InAl2B2Sb4As (Imm2)

This crystal was derived from InAl2B2Sb5 (Imm2; itself made from GaAl4Sb5 by substitution) by replacing 20% of the Sb by As in an ordered pattern.

Method
VASP relaxed the cell in HSE06, with PBE PAW potentials (B, Al, As, In_d, Sb_GW), a 520 eV cutoff, Gaussian smearing of 0.1 eV, 25% exact exchange screened at 0.2 1/Å, and energies, forces and stresses corrected to twice the k-points along each axis by r2SCAN's change. A copy was also relaxed with r2SCAN (VASP).

Computing times, on virtual CPUs of a shared Intel Xeon server
Method | k-points | One run
HSE06 (VASP) | 3×3×3 | 6 min on 12 CPUs
r2SCAN (VASP) | 7×7×7 | 6 min on 2 CPUs
One run is the wall time to compute the 10-atom cell from scratch, at fixed geometry with those k-points, plus any analysis of its bands, orbitals and charges, which differs between methods. Semilocal runs correct the energies, forces and stresses of HSE06 (VASP) for a coarse k-mesh, and a single run's time leaves them out.

Spin-orbit coupling is left out of the properties listed below, though the crystal holds Sb. The HSE06 k-mesh is coarse, which can put its gap about 0.1 eV off.

Structure
data_InAl2B2Sb4As
_symmetry_space_group_name_H-M 'Imm2'
_symmetry_Int_Tables_number 44
_cell_length_a 4.04
_cell_length_b 20.674
_cell_length_c 5.747
_cell_angle_alpha 90
_cell_angle_beta 90
_cell_angle_gamma 90
loop_
_atom_site_label
_atom_site_fract_x
_atom_site_fract_y
_atom_site_fract_z
B1 0 0.2102 0.0161
Al1 0 0.3935 0.0091
In1 0 0 0.9728
As1 0 0.5 0.1895
Sb1 0 0.1159 0.2247
Sb2 0 0.2905 0.294

Properties
Band gap (eV): HSE06 gives 0.96, r2SCAN gives 0.54
Formation energy (eV/atom): HSE06 gives 0.040, r2SCAN gives 0.045
Volume per atom (Å³): HSE06 gives 24.00, r2SCAN gives 24.30

In HSE06 the gap is indirect; the valence edge is mainly Sb p. SG4 typically makes a semiconductor's gap 1.2 eV too narrow. SG4 in the program VASP disagrees on the band gap, giving 0.22 eV. PBEsol in the program VASP disagrees on the band gap, giving 0.24 eV.

Stability
At 0 K, the machine-learned potential PET-MAD-S 1.6 finds no imaginary vibration in a supercell of 80 atoms. In HSE06 it is unstable against its elements.